MnSnTe3 (R3)

The starting structure is that of Cr2Se3 (R-3), with Se replaced by Te and Cr replaced by equal parts of Mn and Sn in one ordered arrangement.

PBE: plane-wave DFT (GPAW), gave the structure
HSE06: hybrid DFT (VASP), at the PBE geometry
MACE-MPA-0: machine-learned potential, relaxed for itself

Computing times, on virtual CPUs of a shared server
Method | k-points | One run
PBE (GPAW) | 5×5×5 | 2.8 min on 8 CPUs
r2SCAN (VASP) | 5×5×5 | not given
HSE06 (VASP) | 3×3×3 | not given
MACE-MPA-0 | n/a | under 1 s on 1 CPU
One run is the wall time to compute the 10-atom cell from scratch, at fixed geometry with those k-points, plus any analysis of its bands, orbitals and charges, which differs between methods.

The density of states is a broadened average over interpolated bands, and can be 20% or more from the value at the Fermi level itself. The formation energy's elemental references include antiferromagnetic fcc Mn. Bulk MnSnTe3 was computed with parallel spins. At its relaxed geometry under PBE, one antiparallel start ends about 25 meV per magnetic atom higher, and no other order was tried.

data_MnSnTe3
_symmetry_space_group_name_H-M 'R3'
_symmetry_Int_Tables_number 146
_cell_length_a 7.348
_cell_length_b 7.348
_cell_length_c 18.603
_cell_angle_alpha 90
_cell_angle_beta 90
_cell_angle_gamma 120
loop_
_atom_site_label
_atom_site_fract_x
_atom_site_fract_y
_atom_site_fract_z
Mn1 0 0 0.4732
Mn2 0 0 0.6747
Sn1 0 0 0.004
Sn2 0 0 0.3191
Te1 0.3624 0.0379 0.0943
Te2 0.0471 0.6655 0.2487

At 0 K, MACE-MPA-0 finds no imaginary vibration in a supercell of 80 atoms.

Property | Method and value
Formation energy (eV/atom) | PBE gives −0.138, MACE-MPA-0 gives −0.200
Spin moment per atom (μB) | PBE gives 0.63, HSE06 gives 0.74
Volume per atom (Å³) | PBE gives 29.00, MACE-MPA-0 gives 30.59
Bulk modulus (GPa) | MACE-MPA-0 gives 23
Density of states at E_F (states/eV per atom) | PBE gives 0.45

It has no band gap in PBE, and the states at the Fermi level are mainly Te p and Mn d.